CaNiSi2 (Cmmm)

This crystal was built from CaNiSi2 (Cmcm) by relaxing it anew from a structure of space group Cmmm.

How was it computed?
The geometry is from r2SCAN (our DFT code, 500 eV cutoff) under symmetry constraints. Values from the hybrid HSE06 (our DFT code) and the machine-learned potential PET-OMat-S follow a separate relaxation.

Computing times, on virtual CPUs of a shared AMD EPYC server
Method | k-points | One run
r2SCAN (our DFT code) | 9×9×9 | 1.7 min on 1 CPU
TM (VASP) | 9×9×9 | not given
SCAN (VASP) | 9×9×9 | not given
HSE06 (our DFT code) | 7×7×7 | 37 s on 6 CPUs
HISS (our DFT code) | 7×7×7 | 42 s on 6 CPUs
PET-OMat-S | n/a | under 1 s on 1 CPU
One run is the wall time to compute the 8-atom cell from scratch, at fixed geometry with those k-points, plus any analysis of its bands, orbitals and charges, which differs between methods.

A machine-learned potential finds that this structure, once disturbed, distorts and gains at least 6 meV per atom. The properties listed below are for a state with no moment on Ni. HSE06 tends to make a metal's bands too wide and its moments too large, so a GGA is often nearer to measurement. The density of states is a broadened average over interpolated bands, and can be 20% or more from the value at the Fermi level itself.

Where are the atoms?
Orthorhombic, Cmmm (No. 65), with a = 3.923 Å, b = 16.664 Å, c = 4.089 Å
Si 2a (0, 0, 0), 2c (0, 1/2, 1/2), 4j (0, 0.2095, 1/2)
Ca 4i (0, 0.3549, 0)
Ni 4j (0, 0.0732, 1/2)

What does the calculation predict?
Formation energy (eV/atom): r2SCAN gives −0.579, HSE06 gives −0.553, PET-OMat-S gives −0.546
Volume per atom (Å³): r2SCAN gives 16.71, HSE06 gives 16.66, PET-OMat-S gives 16.91
Bulk modulus (GPa): r2SCAN gives 102, HSE06 gives 102, PET-OMat-S gives 92
Density of states at E_F (states/eV per atom): r2SCAN gives 0.36, HSE06 gives 0.28
Shear modulus (GPa): r2SCAN gives 72, HSE06 gives 70, PET-OMat-S gives 59
Debye temperature from elasticity (K): r2SCAN gives 558, HSE06 gives 550, PET-OMat-S gives 506

It has no band gap in r2SCAN, and the states at the Fermi level are mainly Si p and Ni d. It has none in HSE06 or HISS either.

What is known of its stability?
At 0 K, PET-OMat-S finds it unstable, with imaginary vibration at the zone centre (down to 78i cm⁻¹). In r2SCAN another structure, of space group Cmcm, lies 34 meV/atom lower.